Relaxed structures from a DFT study of Rh on Hf's site in HfO2 (P21/c)

They can include metastable forms and reference structures, such as a clean host or a free molecule. Learned potentials proposed many of the starting structures, and made any amorphous part.

A periodic cell (Hf23O48Rh, charge -2, atomic moments summing to 1 μB), relaxed in r2SCAN:
72
Lattice="5.9776 -5.1817 -5.2301 5.9776 5.1817 -5.2301 3.3847 0 10.4407" pbc="T T T"
O 8.413 0.805 -7.011
Hf 10.246 -0.186 -6.797
Hf 7.332 -2.808 -6.291
Hf 7.297 2.35 -6.327
O 9.026 -1.689 -6.041
O 10.839 1.238 -5.27
O 6.158 3.806 -5.198
O 6.213 -1.262 -5.109
O 11.362 -1.24 -5.095
O 8.069 -3.317 -4.41
O 8.024 1.749 -4.413
Hf 9.785 -2.325 -4.156
Hf 9.761 2.816 -4.142
Hf 6.862 0.21 -3.717
Hf 11.968 0.24 -3.683
O 8.615 -0.821 -3.426
O 5.292 1.273 -2.76
O 10.4 1.355 -2.7
O 5.061 -3.704 -2.556
O 5.832 -1.311 -2.51
O 10.899 -1.313 -2.483
O 5.644 3.719 -2.445
O 2.546 0.904 -1.844
O 7.602 0.876 -1.811
O 12.709 0.869 -1.789
O 7.612 -4.263 -1.673
Hf 4.223 -0.231 -1.543
Hf 9.309 -0.21 -1.52
Hf 14.435 -0.226 -1.539
Hf 6.407 -2.84 -1.104
Hf 6.412 2.373 -1.105
O 3.056 -1.758 -0.839
O 8.141 -1.695 -0.792
O 8.146 3.442 -0.827
O 4.858 1.265 -0.129
O 9.953 1.261 -0.115
O 5.343 -1.239 0.11
O 10.457 -1.249 0.118
O 7.161 1.733 0.823
O 12.245 1.748 0.819
O 7.148 -3.414 0.867
Rh 1.109 0.174 0.938
Hf 8.883 -2.375 1.081
Hf 8.886 2.815 1.069
Hf 5.984 0.216 1.53
Hf 11.103 0.22 1.525
O 7.719 -0.851 1.8
O 12.808 -0.851 1.762
O 2.685 -0.822 1.759
O 7.723 4.328 1.798
O 9.558 -3.868 2.489
O 9.518 1.342 2.483
O 4.443 1.368 2.488
O 10.011 -1.353 2.724
O 4.933 -1.328 2.721
O 10.045 3.845 2.701
O 6.733 0.862 3.428
Hf 3.25 -0.176 3.649
Hf 8.451 -0.237 3.705
Hf 5.555 -2.784 4.148
Hf 5.56 2.371 4.14
O 7.278 -1.728 4.41
O 7.253 3.468 4.408
O 9.028 -3.894 5.083
O 9.106 1.225 5.093
O 4 1.268 5.112
O 4.472 -1.249 5.332
O 6.311 1.722 6.021
Hf 8.027 2.821 6.33
Hf 8.057 -2.427 6.35
Hf 5.143 0.211 6.733
O 6.862 -0.88 7.016

A periodic cell (Hf47O96Rh, charge -1), relaxed in r2SCAN:
144
Lattice="-4.249 10.3634 -5.2171 -4.249 -10.3634 -5.2171 -6.8419 0 10.4537" pbc="T T T"
Rh -7.516 0.104 -8.654
O -8.651 -1.36 -7.69
O -6.851 -4.297 -7.03
O -6.814 0.905 -6.969
Hf -10.238 -0.206 -6.752
Hf -8.023 -2.816 -6.291
Hf -8.046 2.385 -6.316
O -6.314 -1.714 -6.009
O -6.323 3.475 -6.016
O -4.657 -8.934 -5.527
O -4.493 -3.91 -5.336
O -9.605 1.264 -5.331
O -4.486 1.263 -5.332
O -4.487 6.46 -5.335
O -9.117 -1.252 -5.094
O -7.284 -3.462 -4.398
O -7.3 1.728 -4.411
O -7.283 6.913 -4.408
Hf -5.541 -7.6 -4.152
Hf -10.684 -2.376 -4.13
Hf -5.57 -2.37 -4.125
Hf -5.583 2.814 -4.133
Hf -5.542 8.041 -4.144
Hf -8.454 -4.976 -3.684
Hf -3.359 -4.962 -3.694
Hf -8.471 0.222 -3.688
Hf -3.354 0.225 -3.688
Hf -8.464 5.415 -3.69
Hf -3.353 5.411 -3.692
O -6.748 -6.063 -3.403
O -11.852 -0.874 -3.408
O -6.753 -0.864 -3.409
O -6.757 4.317 -3.408
O -4.934 -9.047 -2.73
O -10.034 -3.85 -2.717
O -4.923 -3.846 -2.721
O -10.038 1.337 -2.716
O -4.945 1.34 -2.73
O -4.922 6.526 -2.72
O -4.434 -6.516 -2.489
O -9.548 -1.339 -2.483
O -4.444 -1.331 -2.488
O -9.554 3.846 -2.475
O -4.449 3.858 -2.493
O -7.724 -4.317 -1.793
O -2.61 -4.304 -1.799
O -12.835 0.856 -1.803
O -7.734 0.868 -1.791
O -2.645 0.876 -1.815
O -7.728 6.052 -1.796
Hf -6.006 -5.401 -1.526
Hf -11.124 -0.222 -1.51
Hf -6.012 -0.212 -1.519
Hf -6.01 4.971 -1.52
Hf -8.898 -2.811 -1.076
Hf -3.777 -2.801 -1.072
Hf -8.911 2.376 -1.066
Hf -3.79 2.385 -1.08
Hf -8.899 7.554 -1.071
O -7.183 -6.898 -0.792
O -12.275 -1.739 -0.8
O -7.18 -1.728 -0.8
O -2.079 -1.698 -0.801
O -7.192 3.465 -0.797
O -2.126 3.521 -0.793
O -7.177 8.64 -0.802
O -10.46 -3.939 -0.108
O -5.352 -3.921 -0.109
O -10.47 1.245 -0.101
O -5.368 1.259 -0.115
O -10.47 6.43 -0.101
O -5.347 6.436 -0.111
O -9.982 -6.441 0.129
O -4.873 -6.43 0.123
O -9.968 -1.262 0.127
O -4.874 -1.251 0.123
O -10.001 3.911 0.14
O -4.89 3.931 0.127
O -8.149 -8.641 0.806
O -8.157 -3.469 0.821
O -13.273 -3.448 0.824
O -13.329 1.666 0.848
O -8.158 1.718 0.817
O -3.058 1.724 0.804
O -8.158 6.896 0.817
Hf -6.436 -7.552 1.094
Hf -11.538 -2.389 1.093
Hf -6.439 -2.378 1.094
Hf -11.623 2.762 1.112
Hf -6.445 2.809 1.091
Hf -9.333 -4.979 1.545
Hf -9.332 0.213 1.536
Hf -4.215 0.221 1.527
Hf -9.349 5.392 1.541
O -7.619 -6.066 1.833
O -12.634 -0.887 1.835
O -7.607 -0.867 1.808
O -2.503 -0.872 1.821
O -12.737 4.316 1.834
O -7.624 4.311 1.815
O -10.89 -3.856 2.51
O -5.791 -3.849 2.506
O -10.888 1.323 2.519
O -5.784 1.334 2.491
O -10.906 6.522 2.51
O -10.427 -6.536 2.746
O -10.378 -1.346 2.749
O -5.301 -1.339 2.733
O -5.308 3.846 2.733
O -10.413 9.031 2.732
O -10.43 3.844 2.751
O -8.589 -4.328 3.438
O -8.584 0.87 3.429
O -3.474 0.87 3.421
O -8.601 6.053 3.434
Hf -11.984 -5.41 3.72
Hf -6.878 -5.422 3.727
Hf -11.952 -0.235 3.718
Hf -6.867 -0.219 3.699
Hf -11.984 4.974 3.717
Hf -6.879 4.969 3.701
Hf -9.763 2.378 4.148
Hf -4.648 2.374 4.136
Hf -9.793 -8.049 4.179
Hf -9.754 -2.816 4.151
Hf -9.769 7.589 4.157
O -8.037 -1.725 4.425
O -8.043 3.459 4.422
O -8.068 -6.921 4.456
O -6.21 1.256 5.089
O -5.733 -1.259 5.341
O -10.867 9.185 5.343
O -10.855 -6.408 5.356
O -10.838 -1.257 5.354
O -10.852 3.936 5.355
O -9.02 -3.46 6.043
O -9.02 1.728 6.038
Hf -7.306 -2.364 6.326
Hf -7.298 2.806 6.317
Hf -5.073 0.215 6.739
O -8.482 -0.863 7.034
O -8.48 4.312 7.033
O -6.63 1.311 7.669
Hf -7.728 -0.176 8.945

A periodic cell (Hf47O96Rh, charge +1, atomic moments summing to 1.9 μB), relaxed in r2SCAN:
144
Lattice="-4.249 10.3634 -5.2171 -4.249 -10.3634 -5.2171 -6.8419 0 10.4537" pbc="T T T"
Rh -7.53 0.175 -8.739
O -9.127 1.296 -7.973
O -8.611 -1.286 -7.72
O -6.856 -4.299 -7.022
O -6.851 0.874 -7.041
Hf -10.268 -0.216 -6.735
Hf -8.019 -2.806 -6.282
Hf -8.064 2.413 -6.288
O -6.311 -1.698 -6.017
O -6.325 3.452 -6.022
O -4.584 -9.014 -5.425
O -4.496 -3.921 -5.333
O -9.612 1.267 -5.344
O -4.497 1.254 -5.33
O -4.488 6.464 -5.327
O -9.123 -1.252 -5.105
O -7.287 -3.456 -4.409
O -7.286 1.704 -4.437
O -7.283 6.912 -4.403
Hf -5.575 -7.568 -4.15
Hf -10.691 -2.374 -4.123
Hf -5.571 -2.373 -4.118
Hf -5.583 2.815 -4.123
Hf -5.56 8.029 -4.132
Hf -8.47 -4.968 -3.686
Hf -3.365 -4.967 -3.689
Hf -8.468 0.214 -3.689
Hf -3.351 0.221 -3.676
Hf -8.471 5.412 -3.679
Hf -3.365 5.407 -3.685
O -6.756 -6.05 -3.409
O -11.87 -0.873 -3.395
O -6.751 -0.871 -3.406
O -6.758 4.314 -3.407
O -10.042 -3.846 -2.711
O -4.921 -3.848 -2.717
O -10.04 1.331 -2.719
O -4.932 1.345 -2.721
O -4.921 6.562 -2.708
O -4.462 -6.528 -2.487
O -9.553 -1.333 -2.486
O -4.44 -1.334 -2.484
O -9.563 3.845 -2.47
O -4.447 3.865 -2.486
O -7.73 -4.306 -1.797
O -2.613 -4.316 -1.798
O -12.849 0.871 -1.777
O -7.728 0.874 -1.802
O -2.627 0.874 -1.802
O -7.73 6.057 -1.795
Hf -6.024 -5.394 -1.52
Hf -11.127 -0.213 -1.513
Hf -6.01 -0.216 -1.514
Hf -6.016 4.973 -1.511
Hf -8.899 -2.801 -1.077
Hf -3.779 -2.805 -1.069
Hf -8.903 2.37 -1.074
Hf -3.801 2.381 -1.077
Hf -8.911 7.552 -1.072
O -7.194 -6.891 -0.784
O -12.294 -1.719 -0.777
O -7.185 -1.719 -0.792
O -2.047 -1.718 -0.799
O -7.195 3.468 -0.793
O -2.092 3.483 -0.798
O -7.188 8.645 -0.795
O -10.482 -3.917 -0.099
O -5.352 -3.925 -0.106
O -10.487 1.254 -0.094
O -5.365 1.258 -0.108
O -10.474 6.426 -0.099
O -5.35 6.44 -0.104
O -9.993 -6.431 0.127
O -4.87 -6.439 0.126
O -9.986 -1.258 0.13
O -4.87 -1.256 0.129
O -10.009 3.911 0.149
O -4.884 3.927 0.126
O -8.162 -8.647 0.815
O -13.271 -3.458 0.826
O -8.16 -3.471 0.817
O -8.166 1.718 0.816
O -3.054 1.722 0.81
O -8.161 6.903 0.817
O -13.367 1.611 0.867
Hf -6.449 -7.558 1.099
Hf -11.542 -2.418 1.074
Hf -6.442 -2.378 1.098
Hf -11.545 2.802 1.127
Hf -6.446 2.809 1.095
Hf -9.329 -4.973 1.54
Hf -9.33 0.213 1.531
Hf -4.225 0.219 1.533
Hf -9.337 5.407 1.54
O -7.633 -6.077 1.845
O -12.772 -0.881 1.836
O -7.626 -0.877 1.82
O -2.5 -0.873 1.831
O -12.759 4.264 1.843
O -7.626 4.311 1.819
O -10.895 -3.859 2.507
O -5.803 -3.854 2.511
O -10.919 1.318 2.511
O -5.79 1.331 2.502
O -10.913 6.509 2.512
O -10.433 -6.528 2.739
O -10.461 -1.346 2.731
O -5.311 -1.336 2.74
O -10.43 3.837 2.74
O -5.311 3.848 2.735
O -10.425 9.027 2.752
O -8.599 -4.334 3.441
O -8.609 0.86 3.429
O -3.465 0.886 3.419
O -8.598 6.063 3.43
Hf -11.993 -5.398 3.714
Hf -6.889 -5.424 3.727
Hf -11.925 -0.228 3.75
Hf -6.88 -0.22 3.709
Hf -11.989 4.971 3.72
Hf -6.878 4.969 3.698
Hf -9.814 -8.005 4.127
Hf -4.658 2.377 4.143
Hf -9.761 -2.826 4.154
Hf -9.763 2.377 4.154
Hf -9.765 7.571 4.154
O -8.056 -1.729 4.428
O -8.054 3.463 4.422
O -8.083 -6.94 4.488
O -6.225 1.257 5.106
O -10.851 -6.43 5.355
O -10.836 -1.258 5.357
O -5.747 -1.26 5.353
O -10.863 3.936 5.353
O -10.832 9.196 5.385
O -9.023 -3.477 6.042
O -9.032 1.728 6.039
Hf -7.312 -2.374 6.327
Hf -7.313 2.813 6.31
Hf -5.086 0.212 6.751
O -8.483 -0.869 7.042
O -8.489 4.318 7.037
O -6.653 1.33 7.701
Hf -7.735 -0.194 8.939

A periodic cell (Hf47O96Rh, charge +3, atomic moments summing to 1.9 μB), relaxed in r2SCAN:
144
Lattice="-4.249 10.3634 -5.2171 -4.249 -10.3634 -5.2171 -6.8419 0 10.4537" pbc="T T T"
Rh -7.459 0.29 -8.543
O -9.077 1.357 -7.955
O -8.572 -1.265 -7.779
O -6.856 -4.319 -7.012
O -6.82 0.846 -6.845
Hf -10.26 -0.2 -6.731
Hf -8.009 -2.797 -6.286
Hf -8.068 2.47 -6.232
O -6.287 -1.731 -6.033
O -6.323 3.481 -6.018
O -4.629 -9.151 -5.454
O -4.48 -3.964 -5.322
O -9.602 1.271 -5.334
O -4.489 1.271 -5.327
O -4.457 6.592 -5.344
O -9.106 -1.247 -5.133
O -7.285 -3.455 -4.416
O -7.307 1.769 -4.38
O -7.318 6.931 -4.376
Hf -5.632 -7.513 -4.092
Hf -10.686 -2.368 -4.131
Hf -5.573 -2.383 -4.124
Hf -5.585 2.854 -4.121
Hf -5.685 7.956 -4.102
Hf -3.36 -4.983 -3.68
Hf -8.492 -4.949 -3.698
Hf -8.455 0.22 -3.692
Hf -3.42 0.256 -3.73
Hf -8.501 5.389 -3.653
Hf -3.348 5.429 -3.679
O -6.765 -6.033 -3.405
O -11.88 -0.888 -3.38
O -6.732 -0.86 -3.425
O -6.75 4.354 -3.408
O -10.043 -3.846 -2.716
O -4.913 -3.831 -2.71
O -10.037 1.329 -2.714
O -4.959 1.368 -2.73
O -4.925 6.574 -2.705
O -4.473 -6.486 -2.459
O -9.546 -1.332 -2.506
O -4.42 -1.319 -2.491
O -9.553 3.851 -2.473
O -4.44 3.881 -2.491
O -2.661 0.891 -1.866
O -7.731 -4.29 -1.813
O -2.598 -4.282 -1.795
O -12.838 0.886 -1.775
O -7.734 0.856 -1.795
O -7.732 6.073 -1.789
Hf -6.037 -5.369 -1.499
Hf -11.114 -0.209 -1.515
Hf -6.01 -0.21 -1.519
Hf -6.02 4.98 -1.506
Hf -8.894 -2.79 -1.084
Hf -3.8 -2.79 -1.094
Hf -8.894 2.362 -1.078
Hf -3.815 2.397 -1.086
Hf -8.904 7.571 -1.072
O -7.186 -6.884 -0.778
O -12.315 -1.697 -0.771
O -7.171 -1.72 -0.795
O -1.963 -1.715 -0.767
O -2.04 3.417 -0.804
O -7.187 3.465 -0.804
O -7.183 8.673 -0.79
O -10.482 -3.905 -0.101
O -5.329 -3.917 -0.109
O -10.49 1.26 -0.089
O -5.355 1.258 -0.116
O -10.459 6.428 -0.113
O -5.348 6.447 -0.106
O -9.978 -6.428 0.122
O -4.878 -6.436 0.144
O -9.982 -1.252 0.115
O -4.849 -1.256 0.121
O -10.007 3.908 0.134
O -4.872 3.927 0.113
O -15.166 -0.121 0.194
O -8.153 -8.668 0.807
O -8.148 -3.473 0.809
O -13.28 -3.402 0.818
O -8.16 1.718 0.808
O -3.046 1.718 0.8
O -8.155 6.906 0.817
O -13.409 1.691 0.966
Hf -6.456 -7.57 1.107
Hf -11.52 -2.398 1.081
Hf -6.439 -2.367 1.1
Hf -11.519 2.805 1.149
Hf -6.435 2.796 1.087
Hf -9.319 -4.966 1.532
Hf -9.322 0.215 1.526
Hf -4.228 0.225 1.53
Hf -9.303 5.369 1.494
O -7.613 -0.864 1.811
O -2.494 -0.866 1.844
O -7.594 4.298 1.81
O -7.634 -6.093 1.853
O -12.717 -0.822 1.861
O -12.744 4.273 1.859
O -10.893 -3.865 2.505
O -5.807 -3.854 2.51
O -10.93 1.31 2.518
O -5.777 1.329 2.503
O -10.866 6.461 2.479
O -10.416 -6.541 2.746
O -10.421 -1.361 2.724
O -5.303 -1.326 2.742
O -10.413 3.827 2.726
O -5.284 3.845 2.727
O -10.458 8.981 2.804
O -8.594 -4.349 3.432
O -8.614 0.859 3.432
O -3.435 0.91 3.403
O -8.556 6.014 3.403
Hf -11.985 -5.407 3.708
Hf -6.877 -5.414 3.715
Hf -6.882 -0.221 3.713
Hf -6.819 4.945 3.698
Hf -11.978 4.998 3.703
Hf -11.877 -0.256 3.769
Hf -9.75 -7.967 4.111
Hf -9.746 -2.849 4.148
Hf -9.745 2.388 4.149
Hf -4.646 2.372 4.139
Hf -9.658 7.466 4.066
O -8.032 -1.764 4.403
O -8.037 3.464 4.415
O -8.076 -6.939 4.493
O -6.217 1.261 5.101
O -10.834 -1.264 5.343
O -10.866 4.005 5.338
O -10.854 -6.513 5.377
O -5.747 -1.26 5.372
O -9.006 -3.504 6.031
O -9.033 1.745 6.038
Hf -7.297 -2.421 6.294
Hf -7.308 2.816 6.297
Hf -5.074 0.213 6.75
O -8.524 -0.882 6.948
O -8.476 4.339 7.026
O -6.649 1.326 7.693
Hf -7.845 -0.213 8.719

A periodic cell (Hf47O96Rh, charge -3), relaxed in r2SCAN:
144
Lattice="-4.249 10.3634 -5.2171 -4.249 -10.3634 -5.2171 -6.8419 0 10.4537" pbc="T T T"
O -8.848 -1.496 -7.633
O -6.858 -4.342 -7.028
Hf -10.194 -0.197 -6.775
O -6.89 0.868 -6.808
Hf -8.045 -2.829 -6.32
Hf -8.062 2.334 -6.317
O -6.303 -1.774 -6.072
O -6.315 3.471 -6.02
O -4.649 -9.037 -5.374
O -4.486 -3.927 -5.342
O -4.477 1.247 -5.334
O -4.486 6.375 -5.333
O -9.611 1.232 -5.246
O -9.099 -1.263 -5.07
O -7.29 -3.463 -4.398
O -7.307 6.894 -4.401
O -7.33 1.777 -4.331
Hf -5.568 -2.371 -4.155
Hf -5.529 -7.608 -4.074
Hf -10.67 -2.363 -4.136
Hf -5.581 2.786 -4.14
Hf -5.579 7.998 -4.089
Hf -8.448 -4.974 -3.688
Hf -3.345 -4.96 -3.701
Hf -8.466 0.222 -3.682
Hf -3.351 0.2 -3.7
Hf -8.463 5.391 -3.691
Hf -3.344 5.377 -3.706
O -6.738 -6.055 -3.403
O -11.842 -0.869 -3.414
O -6.736 -0.862 -3.43
O -6.745 4.313 -3.411
O -10.026 -3.854 -2.722
O -4.922 -3.836 -2.735
O -10.016 1.338 -2.688
O -4.925 1.31 -2.73
O -4.923 6.425 -2.745
O -5.161 -8.882 -2.533
O -4.385 -6.469 -2.491
O -9.543 -1.338 -2.478
O -4.44 -1.341 -2.496
O -9.546 3.842 -2.479
O -4.437 3.807 -2.494
O -12.712 0.962 -1.891
O -7.721 -4.324 -1.791
O -2.604 -4.294 -1.8
O -7.726 0.843 -1.767
O -2.612 0.858 -1.81
O -7.721 6.039 -1.788
Hf -5.991 -5.409 -1.528
Hf -11.117 -0.223 -1.513
Hf -6 -0.224 -1.524
Hf -5.992 4.948 -1.53
Hf -8.904 -2.82 -1.079
Hf -3.779 -2.802 -1.08
Hf -8.901 2.362 -1.067
Hf -3.757 2.357 -1.077
Hf -8.876 7.564 -1.072
O -12.238 -1.794 -0.859
O -7.175 -6.908 -0.803
O -7.179 -1.741 -0.813
O -2.134 -1.685 -0.786
O -7.176 3.44 -0.808
O -2.08 3.465 -0.794
O -7.186 8.644 -0.785
O -10.451 -3.952 -0.11
O -5.362 -3.927 -0.118
O -10.466 1.254 -0.087
O -5.361 1.252 -0.122
O -10.46 6.446 -0.106
O -5.355 6.427 -0.118
O -9.975 -6.452 0.137
O -4.887 -6.429 0.128
O -9.959 -1.264 0.121
O -4.89 -1.255 0.12
O -9.938 3.944 0.125
O -4.873 3.927 0.119
Rh -14.201 0.202 0.684
O -8.144 -8.635 0.788
O -13.263 -3.469 0.822
O -8.157 -3.468 0.817
O -8.158 1.718 0.825
O -3.078 1.745 0.834
O -8.148 6.901 0.825
O -13.278 1.957 0.936
Hf -6.427 -7.565 1.098
Hf -11.552 -2.36 1.093
Hf -6.442 -2.381 1.086
Hf -11.538 2.844 1.113
Hf -6.434 2.799 1.083
Hf -9.336 -4.978 1.549
Hf -9.351 0.206 1.546
Hf -4.217 0.219 1.533
Hf -9.32 5.4 1.544
O -12.629 -0.784 1.683
O -7.605 -6.046 1.811
O -7.613 -0.872 1.803
O -2.536 -0.863 1.8
O -7.599 4.306 1.806
O -12.662 4.415 1.798
O -10.899 -3.857 2.505
O -5.776 -3.85 2.492
O -5.809 1.334 2.491
O -10.882 1.358 2.518
O -10.878 6.536 2.51
O -10.411 -6.543 2.749
O -5.314 -1.35 2.725
O -10.396 -1.348 2.722
O -5.293 3.838 2.731
O -10.367 9.03 2.71
O -10.396 3.856 2.757
O -8.582 -4.301 3.427
O -3.533 0.817 3.44
O -8.58 0.859 3.428
O -8.583 6.006 3.436
Hf -12.114 -0.179 3.619
Hf -11.976 -5.435 3.724
Hf -6.859 -5.39 3.703
Hf -6.864 -0.222 3.697
Hf -6.865 4.945 3.71
Hf -11.987 4.958 3.722
Hf -9.781 -2.789 4.14
Hf -4.632 2.357 4.132
Hf -9.764 7.55 4.143
Hf -9.712 -8.049 4.233
Hf -9.766 2.355 4.159
O -8.005 -6.879 4.419
O -8.042 -1.717 4.42
O -8.028 3.436 4.43
O -6.208 1.248 5.107
O -10.849 -1.265 5.349
O -5.726 -1.255 5.329
O -10.942 8.902 5.266
O -10.844 -6.419 5.358
O -10.825 3.889 5.359
O -9.021 -3.433 6.034
O -8.997 1.694 6.04
Hf -7.294 -2.367 6.313
Hf -7.279 2.784 6.335
Hf -5.061 0.225 6.747
O -8.467 4.282 7.038
O -8.462 -0.88 7.051
O -6.62 1.296 7.717
Hf -7.691 -0.23 8.958

A periodic cell (Hf47O96Rh, charge -2, atomic moments summing to 1 μB), relaxed in r2SCAN:
144
Lattice="-4.249 10.3634 -5.2171 -4.249 -10.3634 -5.2171 -6.8419 0 10.4537" pbc="T T T"
Rh -7.527 0.079 -8.638
O -8.844 -1.51 -7.616
O -6.851 -4.315 -7.033
O -6.795 0.926 -6.923
Hf -10.242 -0.222 -6.755
Hf -8.044 -2.849 -6.293
Hf -8.047 2.365 -6.325
O -6.334 -1.728 -6.021
O -6.328 3.483 -6.016
O -4.641 -8.946 -5.523
O -4.492 -3.912 -5.342
O -9.606 1.252 -5.322
O -4.476 1.258 -5.335
O -4.491 6.437 -5.34
O -9.124 -1.259 -5.065
O -7.289 -3.475 -4.388
O -7.309 1.736 -4.396
O -7.289 6.903 -4.413
Hf -5.522 -7.622 -4.151
Hf -10.687 -2.376 -4.124
Hf -5.576 -2.374 -4.139
Hf -5.581 2.801 -4.141
Hf -5.555 8.02 -4.13
Hf -8.449 -4.991 -3.684
Hf -3.353 -4.959 -3.7
Hf -8.472 0.219 -3.691
Hf -3.352 0.219 -3.698
Hf -8.459 5.405 -3.7
Hf -3.353 5.394 -3.702
O -6.742 -6.077 -3.408
O -11.853 -0.877 -3.4
O -6.755 -0.87 -3.415
O -6.761 4.3 -3.41
O -4.985 -9.041 -2.696
O -10.028 -3.854 -2.719
O -4.925 -3.85 -2.73
O -10.038 1.334 -2.716
O -4.944 1.322 -2.736
O -4.93 6.44 -2.746
O -4.417 -6.521 -2.503
O -9.552 -1.341 -2.475
O -4.447 -1.34 -2.499
O -9.546 3.843 -2.494
O -4.445 3.821 -2.498
O -7.721 -4.329 -1.792
O -2.611 -4.3 -1.804
O -12.826 0.859 -1.806
O -7.734 0.86 -1.79
O -2.641 0.865 -1.817
O -7.724 6.048 -1.799
Hf -5.997 -5.413 -1.539
Hf -11.124 -0.225 -1.505
Hf -6.008 -0.217 -1.528
Hf -6.004 4.957 -1.533
Hf -8.897 -2.819 -1.081
Hf -3.779 -2.802 -1.08
Hf -8.908 2.374 -1.074
Hf -3.779 2.372 -1.083
Hf -8.893 7.555 -1.073
O -7.177 -6.909 -0.804
O -12.276 -1.744 -0.804
O -7.18 -1.733 -0.809
O -2.102 -1.69 -0.801
O -7.185 3.451 -0.805
O -2.117 3.509 -0.797
O -7.199 8.647 -0.78
O -10.454 -3.945 -0.111
O -5.357 -3.928 -0.12
O -10.461 1.248 -0.108
O -5.366 1.256 -0.121
O -10.468 6.442 -0.104
O -5.357 6.425 -0.112
O -9.979 -6.446 0.127
O -4.874 -6.434 0.112
O -9.965 -1.267 0.123
O -4.883 -1.254 0.116
O -9.966 3.931 0.121
O -4.883 3.922 0.119
O -8.15 -8.642 0.806
O -13.27 -3.459 0.823
O -8.157 -3.464 0.815
O -8.157 1.719 0.814
O -3.058 1.724 0.806
O -13.27 1.818 0.793
O -8.157 6.893 0.817
Hf -6.433 -7.558 1.087
Hf -11.537 -2.386 1.094
Hf -6.438 -2.379 1.087
Hf -11.599 2.794 1.081
Hf -6.445 2.808 1.086
Hf -9.329 -4.98 1.541
Hf -9.339 0.213 1.535
Hf -4.221 0.219 1.522
Hf -9.343 5.396 1.543
O -7.601 -6.047 1.8
O -12.605 -0.891 1.821
O -7.605 -0.867 1.801
O -2.534 -0.872 1.801
O -7.617 4.311 1.811
O -12.708 4.356 1.814
O -10.89 -3.856 2.505
O -5.779 -3.847 2.493
O -10.881 1.337 2.507
O -5.795 1.337 2.487
O -10.9 6.532 2.508
O -10.418 -6.525 2.74
O -10.35 -1.347 2.745
O -5.308 -1.341 2.731
O -5.306 3.842 2.731
O -10.406 9.037 2.727
O -10.414 3.856 2.752
O -8.575 -4.308 3.421
O -8.576 0.872 3.421
O -3.497 0.856 3.42
O -8.595 6.052 3.432
Hf -11.98 -5.415 3.718
Hf -6.857 -5.401 3.704
Hf -11.985 -0.235 3.693
Hf -6.867 -0.22 3.697
Hf -11.985 4.969 3.711
Hf -6.882 4.964 3.7
Hf -9.757 -2.812 4.144
Hf -9.766 2.371 4.142
Hf -4.645 2.368 4.131
Hf -9.757 -8.032 4.192
Hf -9.781 7.591 4.164
O -8.026 -6.882 4.396
O -8.038 -1.72 4.425
O -8.041 3.455 4.422
O -6.207 1.254 5.087
O -10.852 -6.401 5.348
O -10.852 -1.257 5.344
O -5.732 -1.258 5.341
O -10.89 9.114 5.321
O -10.846 3.921 5.351
O -9.021 -3.45 6.038
O -9.01 1.717 6.033
Hf -7.304 -2.359 6.324
Hf -7.291 2.8 6.32
Hf -5.073 0.214 6.741
O -8.482 -0.869 7.039
O -8.477 4.298 7.037
O -6.628 1.306 7.662
Hf -7.719 -0.186 8.956
